Computed properties of HfTiSiGe (Pm)

This crystal was modelled from ZrTiSiGe (Pm; itself made from TiSi by substitution) by replacing Zr by Hf.

How was it computed?
LDA: plane-wave DFT (GPAW), gave the structure
SevenNet-0: machine-learned potential, relaxed for itself

Computing times, on virtual CPUs of a shared server
Method | k-points | One run
LDA (GPAW) | 7×10×5 | 2.6 min on 6 CPUs
r2SCAN+rVV10 (VASP) | 7×10×5 | not given
SevenNet-0 | n/a | under 1 s on 1 CPU
One run is the wall time to compute the 8-atom cell from scratch, at fixed geometry with those k-points, plus any analysis of its bands, orbitals and charges, which differs between methods.

The density of states is a broadened average over interpolated bands, and can be 20% or more from the value at the Fermi level itself.

Where are the atoms?
{"space_group": "Pm (No. 6)", "abc_angstrom": [5.116, 3.706, 6.69], "angles": [90, 90.7, 90], "sites": [["Si", "1a", 0.3455, 0, 0.804], ["Si", "1b", 0.8597, 0.5, 0.2118], ["Ti", "1a", 0.0683, 0, 0.4239], ["Ti", "1b", 0.3273, 0.5, 0.0698], ["Ge", "1a", 0.5401, 0, 0.2883], ["Ge", "1b", 0.0558, 0.5, 0.6966], ["Hf", "1b", 0.5675, 0.5, 0.5755], ["Hf", "1a", 0.8299, 0, 0.9302]]}

What does the calculation predict?
Formation energy (eV/atom): LDA gives −0.772, SevenNet-0 gives −0.723
Volume per atom (Å³): LDA gives 15.85, SevenNet-0 gives 16.71
Bulk modulus (GPa): SevenNet-0 gives 133
Density of states at E_F (states/eV per atom): LDA gives 0.25

It has no band gap in LDA, and the states at the Fermi level are mainly Ti d and Hf d.

What is known of its stability?
At 0 K, SevenNet-0 finds no imaginary vibration in a supercell of 64 atoms.